Relaxed structures: InAlAsSb

One point defect at a time was put into InAlAsSb: In-on-Al antisite; In-on-As antisite; As-on-In antisite. The perfect cell has 36 atoms. Its lattice was held, and the atoms relaxed.

A neutral In-on-Al antisite in InAlAsSb (P3m1), 36-atom cell, relaxed in r2SCAN:
{"group": "R3m", "cell": {"a": 12.993, "c": 21.337}, "sites": [["Al", "3a", 0, 0, 0.4436], ["Al", "3a", 0, 0, 0.777], ["Al", "18c", 0.0001, 0.3344, 0.1103], ["As", "3a", 0, 0, 0.3279], ["As", "3a", 0, 0, 0.6613], ["As", "3a", 0, 0, 0.9888], ["As", "18c", 0.001, 0.3341, 0.6617], ["In", "3a", 0, 0, 0.1117], ["In", "9b", 0.1098, 0.5549, 0.6179], ["In", "9b", 0.1098, 0.5549, 0.9543], ["In", "9b", 0.1111, 0.5555, 0.2859], ["Sb", "9b", 0.1009, 0.5505, 0.8224], ["Sb", "9b", 0.1105, 0.5553, 0.4856], ["Sb", "9b", 0.1111, 0.5555, 0.1531]]}

A neutral In-on-Al antisite in InAlAsSb (P3m1), 36-atom cell, relaxed in PBEsol:
{"group": "R3m", "cell": {"a": 12.954, "c": 21.246}, "sites": [["Al", "3a", 0, 0, 0.1103], ["Al", "3a", 0, 0, 0.7768], ["Al", "18c", 0, 0.3343, 0.4435], ["As", "3a", 0, 0, 0.3219], ["As", "3a", 0, 0, 0.6608], ["As", "3a", 0, 0, 0.9943], ["As", "18c", 0.001, 0.3341, 0.9946], ["In", "3a", 0, 0, 0.4448], ["In", "9b", 0.1097, 0.5549, 0.9515], ["In", "9b", 0.1098, 0.5549, 0.288], ["In", "9b", 0.1111, 0.2221, 0.9527], ["Sb", "9b", 0.1012, 0.5506, 0.1561], ["Sb", "9b", 0.1105, 0.5553, 0.8192], ["Sb", "9b", 0.1111, 0.2222, 0.82]]}

A neutral In-on-As antisite in InAlAsSb (P3m1), 36-atom cell, spin-polarized, relaxed in r2SCAN:
{"group": "R3m", "cell": {"a": 12.993, "c": 21.337}, "sites": [["Al", "3a", 0, 0, 0.123], ["Al", "3a", 0, 0, 0.4439], ["Al", "3a", 0, 0, 0.7748], ["Al", "18c", 0.0007, 0.3355, 0.7764], ["As", "3a", 0, 0, 0.3284], ["As", "3a", 0, 0, 0.6596], ["As", "18c", 0.0004, 0.3315, 0.9947], ["In", "3a", 0, 0, 0.0029], ["In", "9b", 0.1071, 0.5536, 0.6136], ["In", "9b", 0.109, 0.5545, 0.9554], ["In", "9b", 0.1103, 0.5552, 0.2855], ["Sb", "9b", 0.1073, 0.5537, 0.8241], ["Sb", "9b", 0.1096, 0.5548, 0.4825], ["Sb", "9b", 0.1104, 0.5552, 0.1526]]}

A neutral In-on-As antisite in InAlAsSb (P3m1), 36-atom cell, spin-polarized, relaxed in PBEsol:
{"group": "R3m", "cell": {"a": 12.954, "c": 21.246}, "sites": [["Al", "3a", 0, 0, 0.1081], ["Al", "3a", 0, 0, 0.4573], ["Al", "3a", 0, 0, 0.7772], ["Al", "18c", 0.0007, 0.3356, 0.1097], ["As", "3a", 0, 0, 0.6613], ["As", "3a", 0, 0, 0.9924], ["As", "18c", 0.0004, 0.3311, 0.3275], ["In", "3a", 0, 0, 0.3367], ["In", "9b", 0.1077, 0.5539, 0.9469], ["In", "9b", 0.1088, 0.5544, 0.2893], ["In", "9b", 0.1104, 0.5552, 0.6189], ["Sb", "9b", 0.107, 0.5535, 0.1578], ["Sb", "9b", 0.1096, 0.5548, 0.8158], ["Sb", "9b", 0.1104, 0.5552, 0.4859]]}

A neutral As-on-In antisite in InAlAsSb (P3m1), 36-atom cell, relaxed in r2SCAN:
{"group": "R3m", "cell": {"a": 12.993, "c": 21.337}, "sites": [["Al", "9b", 0.2217, 0.1109, 0.5546], ["Al", "9b", 0.2221, 0.4442, 0.8873], ["Al", "9b", 0.2221, 0.4443, 0.556], ["As", "3a", 0, 0, 0.0659], ["As", "9b", 0.2216, 0.1108, 0.7735], ["As", "9b", 0.2216, 0.1108, 0.4391], ["As", "9b", 0.2219, 0.4438, 0.7716], ["In", "3a", 0, 0, 0.3962], ["In", "3a", 0, 0, 0.7309], ["In", "18c", 0.0004, 0.3346, 0.0637], ["Sb", "3a", 0, 0, 0.2632], ["Sb", "3a", 0, 0, 0.598], ["Sb", "3a", 0, 0, 0.9327], ["Sb", "18c", 0.0003, 0.3341, 0.9308]]}

A neutral As-on-In antisite in InAlAsSb (P3m1), 36-atom cell, relaxed in PBEsol:
{"group": "R3m", "cell": {"a": 12.954, "c": 21.246}, "sites": [["Al", "9b", 0.2216, 0.1108, 0.888], ["Al", "9b", 0.2221, 0.4442, 0.8899], ["Al", "9b", 0.2221, 0.4443, 0.2204], ["As", "3a", 0, 0, 0.3994], ["As", "9b", 0.2213, 0.1106, 0.1068], ["As", "9b", 0.2215, 0.1107, 0.7721], ["As", "9b", 0.2221, 0.4443, 0.1041], ["In", "3a", 0, 0, 0.0642], ["In", "3a", 0, 0, 0.7294], ["In", "18c", 0.0004, 0.3348, 0.3971], ["Sb", "3a", 0, 0, 0.2671], ["Sb", "3a", 0, 0, 0.5965], ["Sb", "3a", 0, 0, 0.9315], ["Sb", "18c", 0.0005, 0.3345, 0.2642]]}
